Relaxed structures: VWN2

In VWN2, every V atom was replaced by Ti, Mo or Ta. Each began in the structure of VWN2, and the atoms and the lattice relaxed within its symmetry.

TiWN2 (Pmm2), relaxed in PBE (CP2K):
{"group": "Pmm2", "cell": {"a": 2.793, "b": 2.867, "c": 4.96}, "sites": [["N", "1a", 0, 0, 0.3291], ["N", "1b", 0, 0.5, 0.8342], ["Ti", "1d", 0.5, 0.5, 0.4984], ["W", "1c", 0.5, 0, 0.005]]}

TaWN2 (Pmm2), relaxed in PBE (CP2K):
{"group": "Pmm2", "cell": {"a": 2.882, "b": 2.906, "c": 5.028}, "sites": [["N", "1a", 0, 0, 0.3329], ["N", "1b", 0, 0.5, 0.8349], ["Ta", "1d", 0.5, 0.5, 0.5008], ["W", "1c", 0.5, 0, 0.9981]]}

TaWN2 (Pmm2), held on the lattice of VWN2, relaxed in PBEsol (VASP):
{"group": "Pmm2", "cell": {"a": 2.745, "b": 2.801, "c": 4.826}, "sites": [["N", "1a", 0, 0, 0.3316], ["N", "1b", 0, 0.5, 0.8361], ["Ta", "1d", 0.5, 0.5, 0.5004], ["W", "1c", 0.5, 0, 0.9987]]}

TaWN2 (Pmm2), held on the lattice of VWN2, relaxed in PBE (CP2K):
{"group": "Pmm2", "cell": {"a": 2.766, "b": 2.823, "c": 4.866}, "sites": [["N", "1a", 0, 0, 0.3321], ["N", "1b", 0, 0.5, 0.8355], ["Ta", "1d", 0.5, 0.5, 0.5004], ["W", "1c", 0.5, 0, 0.9987]]}
